Crystal record: YScAl4N6 (Cm)

This crystal was built from YSc5N6 (C2/m; itself made from ScN by substitution) by replacing 80% of the Sc by Al in an ordered pattern.

Structure relaxed by PBE in a DFT program. Relaxed separately: the machine-learned potential MACE-MPA-0.

Computing times, on virtual CPUs of a shared Intel Xeon (Granite Rapids) server
Method | k-points | One run
PBE | 8×5×8 | 2.3 min on 1 CPU
MACE-MPA-0 | n/a | under 1 s on 1 CPU
One run is the wall time to compute the 12-atom cell from scratch, at fixed geometry with those k-points, plus any analysis of its bands, orbitals and charges, which differs between methods.

The crystal is monoclinic (Cm). Its primitive cell in extended XYZ format, in Å:
12
Lattice="0 3.044 0 -1.7606 0 5.0933 7.9031 -1.522 -0.007" pbc="T T T"
N 5.321 0 3.068
N 2.603 0 3.899
N -0.273 0 4.717
N 6.418 1.522 0.295
N 3.658 1.522 1.165
N 0.676 1.522 2.066
Al 1.201 1.522 4.278
Al 0.022 1.522 0.027
Al 4.913 0 0.727
Al 4.104 1.522 3.496
Sc 2.156 0 1.706
Y 6.937 1.522 2.529

Y has 6 N at 2.28 to 2.29 Å; Sc has 6 N at 2.15 to 2.24 Å; Al has 6 N at 1.97 to 2.38 Å.

Property | PBE | MACE-MPA-0
Band gap (eV) | 1.40 | n/a
Formation energy (eV/atom) | −1.187 | −1.257
Volume per atom (Å³) | 10.21 | 10.22
Mean static permittivity | 69.7 | n/a
Bulk modulus (GPa) | 184 | 192
Harmonic-mean electron mass (m_e) | 0.418 | n/a
Harmonic-mean hole mass (m_e) | 0.48 | n/a
Mean electronic permittivity | 7.28 | n/a
Shear modulus (GPa) | 109 | 104
Debye temperature from elasticity (K) | 757 | 742

In PBE the gap is indirect; the valence edge is mainly N p; the conduction edge is mainly Y d and Sc d.

At 0 K, PBE finds no imaginary vibration at the zone centre. Its PBE energy of mixing from YSc5N6 and YAl5N6 in the C2/m structure is +64 meV/atom.